Relaxed structures: MnP

Films of MnP with (100) faces were cut to different thicknesses. Each has the bulk's composition, and bare surfaces. The in-plane lattice was held at the bulk's, and all atoms relaxed.

MnP (Pnma), relaxed in LDA (VASP):
{"group": "Pnma", "cell": {"a": 5.221, "b": 2.888, "c": 5.786}, "sites": [["Mn", "4c", 0.0046, 0.25, 0.8024], ["P", "4c", 0.1894, 0.25, 0.4388]]}

The (100) surface of MnP (Pnma), 5.2 Å film, relaxed in LDA (VASP) (doubtful):
8
Lattice="2.8887 0 0 0 5.7863 0 0 0 17.5885" pbc="T T F"
P 2.167 5.437 6.59
Mn 2.167 1.776 7.562
Mn 0.722 4.004 7.552
P 0.722 0.357 8.402
P 2.167 3.25 9.186
Mn 2.167 1.111 10.037
Mn 0.722 4.669 10.027
P 0.722 2.543 10.999

The (100) surface of MnP (Pnma), 7.8 Å film, relaxed in LDA (VASP) (doubtful):
12
Lattice="2.8887 0 0 0 5.7863 0 0 0 20.1987" pbc="T T F"
P 2.167 5.437 6.611
Mn 2.167 1.732 7.538
Mn 0.722 3.97 7.523
P 0.722 0.339 8.452
P 2.167 3.254 9.125
Mn 2.167 1.147 10.09
Mn 0.722 4.639 10.109
P 0.722 2.532 11.074
P 2.167 5.447 11.747
Mn 2.167 1.816 12.675
Mn 0.722 4.055 12.661
P 0.722 0.349 13.587

The (100) surface of MnP (Pnma), 10.4 Å film, relaxed in LDA (VASP) (doubtful):
16
Lattice="2.8887 0 0 0 5.7863 0 0 0 22.8089" pbc="T T F"
P 2.167 5.446 6.616
Mn 2.167 1.754 7.534
Mn 0.722 3.978 7.531
P 0.722 0.357 8.453
P 2.167 3.254 9.138
Mn 2.167 1.162 10.088
Mn 0.722 4.656 10.105
P 0.722 2.539 11.103
P 2.167 5.432 11.706
Mn 2.167 1.763 12.704
Mn 0.722 4.055 12.721
P 0.722 0.36 13.671
P 2.167 3.25 14.356
Mn 2.167 1.085 15.278
Mn 0.722 4.647 15.275
P 0.722 2.553 16.193
